Crystal record: Ti4Cu2Al3Pt (Amm2)

Ti4Cu2Al3Pt was modelled from Ti2CoAl2 (Imm2; itself made from Al by substitution) by replacing Co by Cu, then replacing 25% of the Al by Pt in an ordered pattern.

Method
The geometry is from PBEsol (VASP, 500 eV cutoff) under symmetry constraints. Single-point runs followed with r2SCAN (VASP). Values from the machine-learned potential PET-OMat-S follow a separate relaxation.

Computing times, on virtual CPUs of a shared Intel Xeon server
Method | k-points | One run
PBEsol (VASP) | 7×7×7 | 3 min on 8 CPUs
r2SCAN (VASP) | 7×7×7 | 8.8 min on 12 CPUs
PET-OMat-S | n/a | under 1 s on 1 CPU
One run is the wall time to compute the 10-atom cell from scratch, at fixed geometry with those k-points, plus any analysis of its bands, orbitals and charges, which differs between methods.

The density of states is a broadened average over interpolated bands, and can be 20% or more from the value at the Fermi level itself. The spins were started parallel, and another order may lie lower.

Structure
The crystal is orthorhombic (Amm2). Its primitive cell in POSCAR format:
Ti4Cu2Al3Pt
1.0
2.7868 -2.7868 0
-2.7864 -2.7864 0
-1.3934 1.3934 -9.3794
Pt Al Ti Cu
1 3 4 2
Direct
0.0031 0 0.0061
0.5018 0.5 0.0035
0.79 0 0.5801
0.29 0.5 0.5799
0.6077 0 0.2153
0.1072 0.5 0.2143
0.8956 0.5 0.7912
0.3951 0 0.7903
0.7047 0.5 0.4094
0.2049 0 0.4099

Stability
At 0 K, PET-OMat-S finds no imaginary vibration in a supercell of 40 atoms. Its PBEsol energy of mixing from Ti2CuAl2 and Ti2CuPt2 in the I4mm structure is −26 meV/atom.

Properties
Property | PBEsol | PET-OMat-S | r2SCAN
Formation energy (eV/atom) | −0.450 | −0.453 | n/a
Spin moment per atom (μB) | 0.10 | n/a | 0.29
Volume per atom (Å³) | 14.57 | 15.05 | n/a
Bulk modulus (GPa) | n/a | 128 | n/a
Density of states within 0.4 eV of E_F (states/eV per atom) | 0.87 | n/a | 0.62

It has no band gap in PBEsol, and the states at the Fermi level are mainly Ti d. The force field EAM disagrees on the bulk modulus, giving 86 GPa.